Relaxed structures from a DFT study of Mn on Ga's site in GaN (P63mc)

They can include metastable forms and reference structures, such as a clean host or a free molecule. Learned potentials proposed many of the starting structures, and made any amorphous part.

A periodic cell (Ga35MnN36, charge +4), relaxed in r2SCAN:
72
Lattice="9.5516 0 0 4.7758 8.2719 0 0 0 10.3689" pbc="T T T"
Ga 3.25 1.89 0.026
Ga 6.33 1.885 0.023
Ga 4.787 4.601 0.018
Ga 7.898 4.625 0.031
Ga 11.224 4.626 0.027
Ga 6.366 7.279 0.029
Ga 12.761 7.296 0.023
Ga 9.563 7.358 0.019
N 9.554 1.832 1.715
N 3.189 1.841 1.945
N 6.369 1.844 1.946
N 7.956 4.596 1.95
N 11.15 4.589 1.946
N 6.368 7.346 1.947
N 12.742 7.342 1.945
N 4.776 4.593 1.958
N 9.555 7.351 1.959
Ga 1.674 0.868 2.601
Ga 4.777 0.902 2.615
Ga 7.878 0.866 2.604
Ga 3.197 3.679 2.623
Ga 6.361 3.682 2.625
Ga 9.55 3.764 2.602
Ga 4.781 6.419 2.623
Ga 7.976 6.439 2.618
Ga 11.133 6.437 2.615
N 1.592 0.923 4.517
N 7.971 0.924 4.518
N 9.556 3.672 4.519
N 4.782 0.922 4.552
N 3.189 3.679 4.559
N 6.373 3.68 4.563
N 4.782 6.438 4.561
N 7.965 6.436 4.555
N 11.152 6.433 4.553
Ga 9.558 1.84 5.148
Ga 3.193 1.846 5.181
Ga 6.371 1.847 5.184
Ga 4.781 4.6 5.192
Ga 7.96 4.598 5.184
Ga 11.156 4.6 5.183
Ga 6.373 7.35 5.182
Ga 9.561 7.357 5.192
Ga 12.747 7.352 5.184
N 9.554 1.836 7.106
N 4.778 4.595 7.141
N 9.554 7.351 7.139
N 3.182 1.834 7.153
N 6.376 1.836 7.155
N 7.97 4.59 7.159
N 11.142 4.591 7.153
N 6.369 7.358 7.157
N 12.737 7.358 7.155
Ga 1.585 0.925 7.684
Ga 7.97 0.924 7.693
Ga 9.558 3.662 7.686
Ga 4.779 0.909 7.759
Ga 3.194 3.678 7.757
Ga 6.364 3.678 7.759
Ga 4.777 6.423 7.76
Ga 7.971 6.437 7.761
Ga 11.137 6.438 7.76
N 4.785 0.918 9.726
N 3.191 3.679 9.712
N 6.376 3.678 9.715
N 4.785 6.437 9.717
N 7.978 6.441 9.724
N 11.149 6.44 9.726
N 1.445 1.028 9.795
N 8.108 1.013 9.798
N 9.573 3.489 9.792
Mn 9.561 1.839 10.357

A periodic cell (Ga35MnN36, charge +4, atomic moments summing to 3.6 μB), relaxed in r2SCAN:
72
Lattice="9.5516 0 0 4.7758 8.2719 0 0 0 10.3689" pbc="T T T"
Ga 3.217 1.875 0.02
Ga 6.347 1.872 0.019
Ga 4.785 4.599 0.004
Ga 7.929 4.604 0.016
Ga 11.195 4.6 0.02
Ga 6.364 7.318 0.018
Ga 12.758 7.315 0.02
Ga 9.56 7.353 0.01
N 9.553 1.836 1.8
N 3.191 1.84 1.954
N 6.366 1.841 1.953
N 4.78 4.593 1.957
N 7.958 4.596 1.951
N 11.154 4.595 1.954
N 6.37 7.343 1.952
N 12.74 7.343 1.954
N 9.556 7.351 1.958
Ga 1.629 0.896 2.578
Ga 4.777 0.912 2.6
Ga 7.927 0.895 2.579
Ga 3.193 3.674 2.603
Ga 6.366 3.674 2.601
Ga 9.557 3.713 2.575
Ga 4.78 6.422 2.603
Ga 7.967 6.432 2.599
Ga 11.146 6.43 2.6
N 1.591 0.927 4.519
N 7.973 0.926 4.521
N 6.375 3.68 4.55
N 9.558 3.671 4.518
N 4.781 0.925 4.551
N 3.19 3.68 4.551
N 4.783 6.438 4.553
N 7.965 6.436 4.551
N 11.152 6.435 4.55
Ga 3.192 1.841 5.186
Ga 6.379 1.84 5.185
Ga 9.56 1.842 5.167
Ga 4.787 4.6 5.191
Ga 7.972 4.598 5.186
Ga 11.153 4.599 5.186
Ga 6.379 7.362 5.187
Ga 9.565 7.357 5.189
Ga 12.747 7.362 5.185
N 3.18 1.835 7.145
N 6.375 1.835 7.145
N 9.552 1.838 7.114
N 4.779 4.597 7.138
N 7.969 4.593 7.147
N 11.14 4.593 7.146
N 6.371 7.362 7.149
N 9.555 7.354 7.137
N 12.738 7.36 7.147
Ga 1.58 0.929 7.74
Ga 7.97 0.924 7.738
Ga 9.555 3.66 7.739
Ga 4.774 0.914 7.768
Ga 3.188 3.675 7.77
Ga 6.365 3.675 7.77
Ga 4.776 6.426 7.772
Ga 7.964 6.433 7.771
Ga 11.144 6.431 7.769
N 4.781 0.92 9.729
N 3.197 3.683 9.722
N 6.374 3.683 9.723
N 4.784 6.436 9.724
N 7.971 6.438 9.729
N 11.147 6.436 9.729
N 1.505 0.989 9.772
N 8.054 0.973 9.773
N 9.568 3.562 9.77
Mn 9.552 1.836 10.352

A periodic cell (Ga35MnN36, atomic moments summing to 3.7 μB), relaxed in r2SCAN:
72
Lattice="9.5516 0 0 4.7758 8.2719 0 0 0 10.3689" pbc="T T T"
Ga 3.183 1.834 0.009
Ga 4.769 4.59 0.002
Ga 7.949 4.612 0.008
Ga 11.139 4.596 0.008
Ga 6.378 7.329 0.009
Ga 9.557 7.354 0.001
N 6.391 1.84 1.945
N 12.751 7.365 1.945
N 3.203 1.836 1.956
N 9.604 1.864 1.983
N 4.779 4.593 1.953
N 7.965 4.602 1.958
N 11.155 4.607 1.956
N 6.379 7.348 1.959
N 9.561 7.355 1.952
Ga 1.615 0.915 2.602
Ga 4.795 0.921 2.588
Ga 7.992 0.933 2.587
Ga 3.188 3.675 2.595
Ga 6.376 3.68 2.59
Ga 9.563 3.692 2.601
Ga 4.785 6.433 2.59
Ga 7.97 6.436 2.599
Ga 11.157 6.444 2.588
N 4.786 0.923 4.541
N 7.974 0.926 4.543
N 3.188 3.677 4.549
N 6.373 3.681 4.542
N 4.784 6.433 4.541
N 7.969 6.438 4.549
N 11.153 6.439 4.542
N 1.607 0.916 4.554
N 9.559 3.689 4.554
Ga 3.193 1.839 5.188
Ga 6.375 1.844 5.174
Ga 9.569 1.847 5.178
Ga 4.779 4.597 5.184
Ga 7.964 4.6 5.185
Ga 11.15 4.601 5.188
Ga 6.375 7.352 5.185
Ga 9.56 7.357 5.183
Ga 12.745 7.354 5.175
N 3.179 1.83 7.144
N 6.361 1.839 7.126
N 9.552 1.836 7.131
N 4.768 4.588 7.136
N 7.951 4.594 7.135
N 11.137 4.591 7.144
N 6.364 7.341 7.135
N 9.552 7.349 7.136
N 12.735 7.343 7.126
Ga 7.955 0.914 7.738
Ga 1.584 0.905 7.778
Ga 4.775 0.915 7.772
Ga 3.176 3.669 7.778
Ga 6.363 3.675 7.773
Ga 9.539 3.674 7.781
Ga 4.775 6.425 7.773
Ga 7.959 6.431 7.776
Ga 11.143 6.431 7.773
N 1.599 0.873 9.737
N 4.786 0.921 9.728
N 7.967 0.92 9.678
N 3.175 3.67 9.732
N 6.364 3.684 9.726
N 9.519 3.705 9.736
N 4.782 6.424 9.726
N 7.971 6.438 9.726
N 11.151 6.439 9.727
Mn 9.551 1.831 10.359
Ga 6.381 1.852 10.361
Ga 12.753 7.353 10.361

A periodic cell (Ga35MnN36, charge -2), relaxed in r2SCAN:
72
Lattice="9.5516 0 0 4.7758 8.2719 0 0 0 10.3689" pbc="T T T"
N 3.183 1.84 1.943
N 6.359 1.84 1.945
N 9.545 1.841 1.896
N 4.773 4.594 1.945
N 7.953 4.601 1.948
N 6.364 7.353 1.942
N 9.55 7.355 1.943
N 12.733 7.354 1.945
N 11.142 4.6 1.95
Ga 1.577 0.927 2.562
Ga 4.772 0.919 2.579
Ga 7.965 0.929 2.568
Ga 3.179 3.677 2.583
Ga 6.367 3.676 2.585
Ga 9.546 3.666 2.574
Ga 4.771 6.432 2.578
Ga 7.956 6.435 2.577
Ga 11.142 6.435 2.581
N 1.589 0.922 4.525
N 4.775 0.921 4.533
N 7.961 0.921 4.532
N 3.183 3.68 4.538
N 6.366 3.678 4.54
N 9.552 3.677 4.537
N 4.773 6.431 4.53
N 7.961 6.435 4.53
N 11.144 6.434 4.534
Ga 3.183 1.84 5.168
Ga 6.371 1.839 5.176
Ga 9.551 1.841 5.177
Ga 4.776 4.597 5.18
Ga 7.962 4.596 5.177
Ga 11.141 4.597 5.18
Ga 6.366 7.353 5.162
Ga 9.553 7.353 5.171
Ga 12.737 7.355 5.174
N 3.184 1.837 7.121
N 6.37 1.837 7.129
N 9.555 1.836 7.123
N 4.774 4.592 7.131
N 7.96 4.593 7.13
N 11.14 4.593 7.135
N 6.365 7.347 7.113
N 9.552 7.352 7.121
N 12.735 7.354 7.129
Ga 1.594 0.909 7.768
Ga 4.775 0.916 7.764
Ga 7.965 0.919 7.782
Ga 3.18 3.673 7.769
Ga 6.369 3.675 7.772
Ga 9.548 3.668 7.786
Ga 4.774 6.432 7.766
Ga 7.958 6.434 7.766
Ga 11.142 6.433 7.768
N 1.581 0.918 9.718
N 4.783 0.921 9.717
N 8.004 0.943 9.741
N 9.551 3.638 9.744
N 3.183 3.676 9.721
N 6.367 3.679 9.722
N 4.776 6.428 9.717
N 7.965 6.435 9.712
N 11.145 6.436 9.72
Mn 9.584 1.828 10.331
Ga 3.183 1.836 10.359
Ga 6.381 1.842 10.362
Ga 4.776 4.594 10.361
Ga 7.966 4.594 10.365
Ga 11.138 4.593 10.368
Ga 6.37 7.349 10.355
Ga 9.551 7.351 10.358
Ga 12.745 7.361 10.361

A periodic cell (Ga35MnN36, charge -2, atomic moments summing to 3.9 μB), relaxed in r2SCAN:
72
Lattice="9.5516 0 0 4.7758 8.2719 0 0 0 10.3689" pbc="T T T"
Mn 9.563 1.836 0.019
N 9.555 7.352 1.948
N 3.189 1.836 1.953
N 6.371 1.837 1.954
N 4.78 4.596 1.951
N 7.965 4.596 1.953
N 11.147 4.597 1.953
N 6.373 7.353 1.954
N 12.738 7.353 1.954
N 9.554 1.837 2.067
Ga 1.591 0.921 2.601
Ga 4.78 0.918 2.583
Ga 7.967 0.92 2.602
Ga 3.184 3.674 2.582
Ga 6.375 3.675 2.584
Ga 9.556 3.67 2.6
Ga 4.78 6.437 2.584
Ga 7.963 6.433 2.584
Ga 11.148 6.433 2.583
N 4.782 0.92 4.538
N 3.191 3.679 4.537
N 6.372 3.679 4.539
N 4.781 6.435 4.539
N 7.966 6.436 4.539
N 11.148 6.436 4.538
N 1.606 0.916 4.561
N 7.957 0.916 4.561
N 9.557 3.688 4.56
Ga 3.193 1.841 5.184
Ga 6.37 1.84 5.185
Ga 9.558 1.841 5.183
Ga 4.781 4.598 5.183
Ga 7.964 4.6 5.185
Ga 11.152 4.6 5.184
Ga 6.375 7.352 5.185
Ga 9.558 7.355 5.184
Ga 12.74 7.352 5.185
N 3.196 1.843 7.127
N 6.365 1.843 7.129
N 9.556 1.836 7.133
N 4.781 4.595 7.135
N 7.958 4.598 7.129
N 11.155 4.598 7.128
N 6.372 7.344 7.129
N 12.74 7.344 7.13
N 9.556 7.352 7.137
Ga 1.603 0.915 7.779
Ga 4.779 0.921 7.783
Ga 7.958 0.915 7.781
Ga 3.187 3.675 7.778
Ga 6.374 3.675 7.779
Ga 9.556 3.68 7.781
Ga 4.78 6.434 7.779
Ga 7.962 6.431 7.785
Ga 11.149 6.431 7.784
N 1.682 0.875 9.691
N 4.783 0.923 9.73
N 7.885 0.876 9.694
N 3.193 3.68 9.728
N 6.371 3.68 9.73
N 9.559 3.768 9.692
N 4.782 6.433 9.729
N 7.967 6.435 9.73
N 11.151 6.434 9.73
Ga 3.186 1.833 10.362
Ga 6.379 1.834 10.363
Ga 4.782 4.598 10.366
Ga 7.976 4.596 10.362
Ga 11.141 4.596 10.362
Ga 6.379 7.363 10.362
Ga 9.558 7.355 10.359
Ga 12.739 7.363 10.363

A periodic cell (Ga35MnN36, charge -1, atomic moments summing to 4.6 μB), relaxed in r2SCAN:
72
Lattice="9.5516 0 0 4.7758 8.2719 0 0 0 10.3689" pbc="T T T"
Mn 9.561 1.838 0.017
N 9.555 7.351 1.949
N 3.188 1.835 1.955
N 6.37 1.836 1.954
N 4.779 4.594 1.952
N 7.964 4.595 1.955
N 11.146 4.595 1.955
N 6.373 7.352 1.955
N 12.737 7.351 1.954
N 9.554 1.836 2.07
Ga 1.59 0.922 2.601
Ga 4.779 0.918 2.583
Ga 7.968 0.921 2.601
Ga 3.184 3.674 2.583
Ga 6.375 3.673 2.583
Ga 9.555 3.668 2.601
Ga 4.779 6.437 2.583
Ga 7.963 6.432 2.583
Ga 11.147 6.432 2.583
N 4.783 0.92 4.539
N 3.192 3.68 4.539
N 6.373 3.679 4.539
N 4.783 6.435 4.539
N 7.967 6.437 4.539
N 11.149 6.437 4.539
N 1.608 0.916 4.562
N 7.958 0.916 4.561
N 9.559 3.689 4.562
Ga 3.194 1.841 5.184
Ga 6.371 1.841 5.184
Ga 9.559 1.841 5.181
Ga 4.782 4.598 5.183
Ga 7.964 4.6 5.185
Ga 11.152 4.601 5.185
Ga 6.375 7.353 5.185
Ga 9.558 7.355 5.184
Ga 12.741 7.353 5.184
N 3.195 1.843 7.128
N 6.363 1.842 7.127
N 9.555 1.836 7.132
N 4.779 4.594 7.135
N 7.955 4.598 7.129
N 11.156 4.598 7.128
N 6.37 7.342 7.128
N 12.739 7.342 7.128
N 9.555 7.351 7.136
Ga 1.601 0.915 7.78
Ga 4.779 0.921 7.785
Ga 7.956 0.914 7.779
Ga 3.186 3.675 7.78
Ga 6.372 3.674 7.779
Ga 9.555 3.681 7.781
Ga 4.779 6.434 7.779
Ga 7.961 6.431 7.786
Ga 11.149 6.431 7.785
N 1.683 0.875 9.69
N 4.783 0.923 9.731
N 7.885 0.875 9.69
N 3.195 3.681 9.731
N 6.373 3.681 9.73
N 9.561 3.772 9.691
N 4.784 6.434 9.73
N 7.968 6.436 9.73
N 11.152 6.435 9.731
Ga 3.186 1.833 10.362
Ga 6.381 1.833 10.361
Ga 4.784 4.599 10.365
Ga 7.978 4.597 10.361
Ga 11.141 4.597 10.362
Ga 6.381 7.365 10.361
Ga 9.559 7.356 10.358
Ga 12.739 7.365 10.361

A periodic cell (Ga35MnN36, charge +1, atomic moments summing to 2.9 μB), relaxed in r2SCAN:
72
Lattice="9.5516 0 0 4.7758 8.2719 0 0 0 10.3689" pbc="T T T"
Ga 3.198 1.847 0.008
Ga 6.373 1.864 0.011
Ga 4.777 4.586 0.004
Ga 7.935 4.622 0.019
Ga 11.168 4.608 0.018
Ga 6.376 7.312 0.007
Ga 12.763 7.327 0.01
Ga 9.561 7.356 0.005
N 9.552 1.871 1.851
N 3.187 1.839 1.95
N 6.369 1.844 1.951
N 4.774 4.591 1.954
N 7.95 4.609 1.959
N 11.15 4.605 1.956
N 6.368 7.348 1.951
N 9.556 7.355 1.953
N 12.743 7.355 1.951
Ga 1.609 0.909 2.574
Ga 4.779 0.918 2.596
Ga 7.944 0.915 2.578
Ga 3.185 3.678 2.603
Ga 6.365 3.682 2.604
Ga 9.547 3.714 2.583
Ga 4.779 6.427 2.599
Ga 7.965 6.443 2.603
Ga 11.146 6.442 2.601
N 1.589 0.926 4.525
N 4.783 0.924 4.547
N 7.976 0.927 4.527
N 9.557 3.676 4.53
N 4.782 6.434 4.547
N 3.187 3.678 4.552
N 6.374 3.679 4.553
N 7.967 6.438 4.551
N 11.153 6.437 4.551
Ga 3.189 1.841 5.18
Ga 6.376 1.842 5.181
Ga 9.559 1.845 5.179
Ga 4.78 4.596 5.187
Ga 7.966 4.598 5.184
Ga 11.148 4.597 5.184
Ga 6.372 7.353 5.177
Ga 9.559 7.357 5.185
Ga 12.745 7.356 5.178
N 3.182 1.827 7.143
N 6.38 1.831 7.145
N 9.562 1.838 7.136
N 4.775 4.586 7.138
N 7.967 4.59 7.146
N 11.138 4.589 7.149
N 6.37 7.346 7.134
N 9.557 7.35 7.136
N 12.742 7.353 7.14
Ga 7.976 0.916 7.75
Ga 1.595 0.904 7.759
Ga 4.782 0.912 7.767
Ga 3.184 3.67 7.771
Ga 6.369 3.675 7.771
Ga 9.551 3.671 7.775
Ga 4.78 6.422 7.769
Ga 7.968 6.433 7.768
Ga 11.145 6.433 7.767
N 1.563 0.89 9.746
N 4.792 0.922 9.726
N 3.181 3.67 9.726
N 6.374 3.681 9.725
N 4.786 6.419 9.724
N 7.977 6.44 9.721
N 11.156 6.442 9.726
N 8.033 0.939 9.755
N 9.531 3.663 9.785
Mn 9.573 1.849 10.341

A periodic cell (Ga35MnN36, charge +3, atomic moments summing to 1.1 μB), relaxed in r2SCAN:
72
Lattice="9.5516 0 0 4.7758 8.2719 0 0 0 10.3689" pbc="T T T"
Ga 3.22 1.876 0.027
Ga 6.349 1.875 0.027
Ga 4.788 4.6 0.007
Ga 7.935 4.607 0.018
Ga 11.195 4.603 0.024
Ga 6.369 7.32 0.018
Ga 12.759 7.317 0.024
Ga 9.561 7.355 0.014
N 9.555 1.835 1.814
N 3.192 1.84 1.961
N 6.37 1.84 1.96
N 4.783 4.596 1.958
N 7.962 4.594 1.952
N 11.154 4.593 1.958
N 6.372 7.349 1.952
N 12.742 7.347 1.958
N 9.557 7.351 1.961
Ga 1.63 0.899 2.582
Ga 4.779 0.913 2.604
Ga 7.926 0.896 2.59
Ga 3.195 3.677 2.609
Ga 6.366 3.677 2.609
Ga 9.556 3.713 2.582
Ga 4.78 6.426 2.607
Ga 7.966 6.433 2.601
Ga 11.143 6.433 2.603
N 1.598 0.929 4.524
N 7.977 0.927 4.531
N 9.565 3.674 4.524
N 7.969 6.437 4.548
N 4.786 0.926 4.552
N 3.196 3.681 4.556
N 6.381 3.681 4.555
N 4.788 6.439 4.553
N 11.157 6.434 4.552
Ga 3.2 1.848 5.194
Ga 6.382 1.846 5.193
Ga 9.567 1.846 5.168
Ga 4.793 4.605 5.197
Ga 7.977 4.602 5.191
Ga 11.162 4.603 5.195
Ga 6.384 7.362 5.188
Ga 9.57 7.362 5.192
Ga 12.752 7.36 5.19
N 9.555 1.835 7.117
N 4.785 4.597 7.139
N 7.975 4.591 7.149
N 6.376 7.362 7.147
N 9.559 7.353 7.136
N 12.741 7.36 7.148
N 3.183 1.834 7.152
N 6.381 1.833 7.152
N 11.144 4.59 7.152
Ga 1.584 0.924 7.747
Ga 7.971 0.92 7.747
Ga 9.557 3.659 7.746
Ga 4.777 0.912 7.776
Ga 3.192 3.676 7.779
Ga 6.367 3.676 7.779
Ga 4.779 6.427 7.778
Ga 7.967 6.433 7.776
Ga 11.142 6.431 7.776
N 4.783 0.921 9.732
N 3.199 3.683 9.729
N 6.379 3.683 9.728
N 4.788 6.438 9.727
N 7.972 6.439 9.727
N 11.151 6.435 9.731
N 1.507 0.99 9.776
N 8.052 0.973 9.778
N 9.57 3.566 9.772
Mn 9.554 1.837 10.362

A periodic cell (Ga35MnN36, charge +3, atomic moments summing to 2.8 μB), relaxed in r2SCAN:
72
Lattice="9.5516 0 0 4.7758 8.2719 0 0 0 10.3689" pbc="T T T"
Ga 3.219 1.878 0.022
Ga 6.346 1.876 0.022
Ga 4.786 4.6 0.008
Ga 7.927 4.607 0.018
Ga 11.197 4.603 0.021
Ga 6.363 7.316 0.019
Ga 12.757 7.313 0.021
Ga 9.559 7.356 0.013
N 9.553 1.834 1.801
N 3.191 1.84 1.954
N 6.365 1.839 1.953
N 4.78 4.594 1.956
N 7.957 4.594 1.95
N 11.152 4.594 1.952
N 6.37 7.345 1.95
N 9.554 7.35 1.957
N 12.738 7.344 1.952
Ga 1.631 0.896 2.578
Ga 4.776 0.911 2.603
Ga 7.922 0.894 2.58
Ga 3.192 3.676 2.605
Ga 6.363 3.675 2.605
Ga 9.554 3.715 2.578
Ga 4.777 6.424 2.603
Ga 7.966 6.432 2.601
Ga 11.14 6.432 2.602
N 1.591 0.927 4.518
N 7.974 0.926 4.521
N 9.56 3.67 4.519
N 4.784 6.438 4.55
N 7.965 6.435 4.549
N 11.152 6.434 4.55
N 4.782 0.923 4.55
N 3.192 3.679 4.551
N 6.377 3.679 4.551
Ga 3.195 1.845 5.186
Ga 6.38 1.843 5.186
Ga 9.561 1.843 5.166
Ga 4.789 4.603 5.193
Ga 7.973 4.6 5.188
Ga 11.157 4.601 5.187
Ga 6.379 7.362 5.186
Ga 9.566 7.361 5.191
Ga 12.747 7.361 5.185
N 3.181 1.834 7.146
N 6.377 1.834 7.146
N 9.553 1.836 7.114
N 4.781 4.595 7.135
N 7.972 4.591 7.148
N 11.141 4.59 7.146
N 6.372 7.362 7.146
N 9.556 7.352 7.135
N 12.739 7.359 7.145
Ga 1.582 0.926 7.738
Ga 7.969 0.921 7.737
Ga 9.556 3.66 7.738
Ga 4.774 0.912 7.769
Ga 3.189 3.676 7.771
Ga 6.364 3.675 7.772
Ga 4.775 6.425 7.772
Ga 7.965 6.433 7.772
Ga 11.139 6.431 7.769
N 4.781 0.919 9.727
N 3.198 3.683 9.721
N 6.375 3.681 9.721
N 4.785 6.435 9.722
N 7.97 6.438 9.725
N 11.148 6.435 9.726
N 1.502 0.99 9.772
N 8.056 0.975 9.773
N 9.568 3.561 9.769
Mn 9.552 1.837 10.353

A periodic cell (Ga69MnN70, charge +2, atomic moments summing to 2 μB), relaxed in r2SCAN:
140
Lattice="9.5516 5.5146 -5.1844 3.1839 11.0292 5.1844 11.1435 -2.7573 5.1844" pbc="T T T"
N 9.554 7.354 -3.38
N 7.962 4.595 -3.234
N 11.144 4.594 -3.237
Ga 6.358 3.669 -2.591
Ga 9.553 3.666 -2.584
Ga 7.925 6.414 -2.601
Ga 11.184 6.414 -2.605
N 7.968 6.438 -0.668
N 11.134 6.438 -0.672
N 9.552 9.179 -0.671
N 1.489 0.982 -0.6
N 6.368 3.676 -0.644
N 9.555 3.672 -0.64
N 12.745 3.675 -0.642
N 15.946 3.676 -0.64
N 14.328 6.432 -0.643
N 12.74 9.192 -0.64
N 11.144 11.947 -0.643
Ga 6.363 1.839 -0.004
Ga 9.548 1.832 -0.009
Ga 12.736 1.836 -0.009
Ga 3.211 1.871 0.015
Ga 4.79 4.603 0.002
Ga 7.963 4.592 -0.008
Ga 11.147 4.594 -0.011
Ga 14.332 4.598 0
Ga 17.489 4.628 0.018
Ga 6.367 7.357 -0.007
Ga 9.552 7.352 -0.003
Ga 12.734 7.355 -0.005
Ga 15.908 7.361 0.001
Ga 7.961 10.113 -0.011
Ga 11.145 10.107 -0.005
Ga 14.335 10.113 0.001
Ga 12.737 12.852 0.001
N 3.188 1.842 1.948
N 6.369 1.838 1.947
N 1.597 4.597 1.947
N 7.963 4.596 1.943
N 11.144 4.599 1.94
N 12.732 7.349 1.944
N 6.37 7.355 1.944
N 9.553 7.353 1.941
N 19.102 7.354 1.947
N 7.962 10.109 1.941
N 11.138 10.109 1.944
N 17.515 10.11 1.948
N 15.922 12.87 1.948
N 4.783 -0.918 1.954
N 9.557 1.834 1.961
N 12.73 1.833 1.96
N 15.918 1.837 1.951
N 4.777 4.596 1.95
N 14.326 4.592 1.952
N 17.511 4.598 1.951
N 15.919 7.35 1.951
N 14.328 10.11 1.954
N 9.547 12.868 1.952
N 12.732 12.869 1.951
Ga 11.144 0.908 2.542
Ga 4.789 0.915 2.595
Ga 7.955 0.923 2.583
Ga 14.33 0.921 2.584
Ga 3.195 3.683 2.604
Ga 6.371 3.679 2.588
Ga 9.555 3.682 2.58
Ga 12.729 3.68 2.582
Ga 15.908 3.672 2.594
Ga 4.78 6.435 2.589
Ga 7.962 6.435 2.584
Ga 11.142 6.435 2.589
Ga 14.322 6.434 2.588
Ga 17.503 6.44 2.601
Ga 20.698 6.479 2.58
Ga 6.374 9.192 2.581
Ga 9.551 9.189 2.588
Ga 12.732 9.189 2.581
Ga 15.921 9.191 2.585
Ga 19.105 9.206 2.591
Ga 7.959 11.941 2.582
Ga 11.141 11.944 2.588
Ga 14.329 11.95 2.584
Ga 17.513 11.949 2.586
Ga 15.934 14.699 2.592
N 7.96 0.919 4.538
N 14.331 0.92 4.538
N 6.373 3.675 4.54
N 9.566 3.658 4.537
N 12.723 3.655 4.538
N 15.921 3.675 4.54
N 4.778 6.437 4.54
N 7.963 6.434 4.537
N 11.144 6.429 4.544
N 14.322 6.426 4.545
N 17.51 6.437 4.544
N 3.185 9.189 4.539
N 6.36 9.211 4.539
N 9.549 9.192 4.544
N 12.732 9.187 4.539
N 15.922 9.188 4.541
N 19.109 9.198 4.542
N 7.935 11.946 4.539
N 11.135 11.945 4.545
N 14.328 11.95 4.541
N 17.517 11.95 4.545
N 20.71 11.969 4.545
N 9.657 -1.779 4.584
N 11.147 0.8 4.58
Ga 14.326 10.108 5.149
Mn 11.146 -0.917 5.173
Ga 9.512 1.847 5.197
Ga 12.777 1.846 5.198
Ga 7.961 4.597 5.18
Ga 11.144 4.598 5.187
Ga 14.327 4.59 5.18
Ga 6.37 7.352 5.18
Ga 9.552 7.352 5.182
Ga 12.733 7.352 5.177
Ga 15.914 7.352 5.177
Ga 4.764 10.069 5.198
Ga 7.963 10.109 5.187
Ga 11.142 10.107 5.177
Ga 17.511 10.11 5.176
Ga 20.701 10.112 5.185
Ga 22.304 12.831 5.202
Ga 19.104 12.867 5.186
N 11.147 4.601 7.138
N 14.328 4.596 7.132
N 9.554 7.354 7.136
N 12.738 7.361 7.148
N 15.917 7.36 7.146
N 11.153 10.108 7.147
N 14.327 10.111 7.115
N 17.503 10.108 7.146
Ga 12.746 9.197 7.729
Ga 15.908 9.197 7.727
Ga 12.739 3.689 7.779
Ga 11.141 6.439 7.773
Ga 14.328 6.428 7.768
Ga 9.555 9.186 7.773
